Crystal record: Ga5AlNSb5 (Cm)

This crystal was modelled from Ga5AlAsSb5 (Cm; itself made from GaSb by substitution) by replacing As by N.

How was it computed?
Structure relaxed by PBE in the program VASP. Also run on that structure: LAK (VASP). Relaxed separately: the machine-learned potential SevenNet-0.

Computing times, on virtual CPUs of a shared server
Method | k-points | One run
PBE (VASP) | 8×8×3 | 2.9 min on 8 CPUs
LAK (VASP) | 8×8×3 | 11 min on 6 CPUs
SevenNet-0 | n/a | under 1 s on 1 CPU
One run is the wall time to compute the 12-atom cell from scratch, at fixed geometry with those k-points, plus any analysis of its bands, orbitals and charges, which differs between methods.

A machine-learned potential finds that this structure, once disturbed, distorts and gains at least 30 meV per atom. The density of states is a broadened average over interpolated bands, and can be 20% or more from the value at the Fermi level itself.

What does the calculation predict?
Property | Method and value
Formation energy (eV/atom) | PBE gives 0.002, SevenNet-0 gives −0.035
Volume per atom (Å³) | PBE gives 26.49, SevenNet-0 gives 27.21
Density of states within 0.4 eV of E_F (states/eV per atom) | PBE gives 0.20, LAK gives 0.15

It has no band gap in PBE, and the states at the Fermi level are mainly Sb p and Ga p.

What is known of its stability?
At 0 K, SevenNet-0 finds it unstable, with imaginary vibration at the zone centre (down to 125i cm⁻¹).

Where are the atoms?
data_Ga5AlNSb5
_symmetry_space_group_name_H-M 'Cm'
_symmetry_Int_Tables_number 8
_cell_length_a 15.74
_cell_length_b 4.221
_cell_length_c 9.964
_cell_angle_alpha 90
_cell_angle_beta 106.2
_cell_angle_gamma 90
loop_
_atom_site_label
_atom_site_fract_x
_atom_site_fract_y
_atom_site_fract_z
Al1 0.7804 0 0.5599
Ga1 0.6877 0 0.9077
Ga2 0.1123 0 0.237
Ga3 0.3896 0 0.2634
Ga4 0.0565 0 0.6632
Ga5 0.4705 0 0.8575
N1 0.5692 0 0.7657
Sb1 0.8565 0 0.8299
Sb2 0.2264 0 0.0818
Sb3 0.5166 0 0.1385
Sb4 0.9073 0 0.4335
Sb5 0.1767 0 0.5121